Tetragonal CaSrSn2Se6 from first principles

CaSrSn2Se6 was modelled from BaSrSn2O6 (Imm2; itself made from BaSnO3 by substitution) by replacing O by Se, then replacing Ba by Ca, then relaxing it anew from a structure of space group P4/mmm.

The geometry is from r2SCAN (VASP, 450 eV cutoff) under symmetry constraints. Values from PBEsol (VASP) and the machine-learned potential SevenNet-l3i5 follow a separate relaxation.

Computing times, on virtual CPUs of a shared Intel Xeon server
Method | k-points | One run
r2SCAN (VASP) | 6×6×3 | not given
r2SCAN (GPAW) | 6×6×3 | 8.1 min on 6 CPUs
PBEsol (VASP) | 6×6×3 | not given
SevenNet-l3i5 | n/a | under 1 s on 1 CPU
One run is the wall time to compute the 10-atom cell from scratch, at fixed geometry with those k-points, plus any analysis of its bands, orbitals and charges, which differs between methods.

A machine-learned potential finds that this structure, once disturbed, distorts and gains at least 286 meV per atom. The density of states is a broadened average over interpolated bands, and can be 20% or more from the value at the Fermi level itself.

The crystal is tetragonal (P4/mmm). Its primitive cell in fractional coordinates:
a, b, c = 5.238, 5.238, 10.62 Å; α, β, γ = 90°, 90°, 90°
Se 0 0 0
Se 0 0 0.5
Se 0 0.5 0.2799
Se 0 0.5 0.7201
Se 0.5 0 0.7201
Se 0.5 0 0.2799
Sr 0.5 0.5 0.5
Sn 0 0 0.753
Sn 0 0 0.247
Ca 0.5 0.5 0

Property | r2SCAN | PBEsol | SevenNet-l3i5
Formation energy (eV/atom) | −0.754 | −0.631 | −0.614
Volume per atom (Å³) | 29.13 | 28.60 | 28.99
Density of states at E_F (states/eV per atom) | 0.46 | 0.46 | n/a

It has no band gap in r2SCAN, and the states at the Fermi level are mainly Se p.

At 0 K, SevenNet-l3i5 finds it unstable, with imaginary vibration at the zone centre (down to 125i cm⁻¹). In r2SCAN another structure, of space group Imm2, lies 244 meV/atom lower.